Pd3AuIn (Cmcm)

The starting structure is a calculated one from the Alexandria database (agm003706136).

How was it computed?
Structure relaxed by r2SCAN in our DFT code. Also run on that structure: the hybrid HSE06 (our DFT code). Relaxed separately: PBEsol (our DFT code) and the machine-learned potential PET-OMat-S.

Computing times, on virtual CPUs of a shared AMD EPYC server
Method | k-points | One run
r2SCAN (our DFT code) | 7×7×6 | 2 min on 1 CPU
r2SCAN (VASP) | 7×7×6 | not given
PBEsol (our DFT code) | 7×7×6 | 75 s on 1 CPU
r2SCAN+SOC (our DFT code) | 7×7×6 | 2.1 min on 2 CPUs
HSE06 (our DFT code) | 7×7×6 | 57 s on 12 CPUs
PET-OMat-S | n/a | under 1 s on 1 CPU
One run is the wall time to compute the 10-atom cell from scratch, at fixed geometry with those k-points, plus any analysis of its bands, orbitals and charges, which differs between methods.

HSE06 tends to make a metal's bands too wide and its moments too large, so a GGA is often nearer to measurement. The density of states is a broadened average over interpolated bands, and can be 20% or more from the value at the Fermi level itself.

Where are the atoms?
data_Pd3AuIn
_symmetry_space_group_name_H-M 'Cmcm'
_symmetry_Int_Tables_number 63
_cell_length_a 4.618
_cell_length_b 12.679
_cell_length_c 5.725
_cell_angle_alpha 90
_cell_angle_beta 90
_cell_angle_gamma 90
loop_
_atom_site_label
_atom_site_fract_x
_atom_site_fract_y
_atom_site_fract_z
Pd1 0 0.0002 0.75
Pd2 0 0.1871 0.003
In1 0 0.3815 0.25
Au1 0 0.6202 0.25

What does the calculation predict?
Property | r2SCAN | HSE06 | PBEsol | PET-OMat-S
Formation energy (eV/atom) | −0.340 | n/a | −0.301 | −0.309
Volume per atom (Å³) | 16.76 | n/a | 16.35 | 17.25
Bulk modulus (GPa) | n/a | n/a | 159 | 127
Density of states at E_F (states/eV per atom) | 0.41 | 0.30 | 0.46 | n/a
Shear modulus (GPa) | n/a | n/a | 41 | 31
Debye temperature from elasticity (K) | n/a | n/a | 237 | 207
Highest phonon at Γ (cm⁻¹) | n/a | n/a | 200 | 181

It has no band gap in r2SCAN. It has none in HSE06 either.

What is known of its stability?
At 0 K, PBEsol finds no imaginary vibration at the zone centre.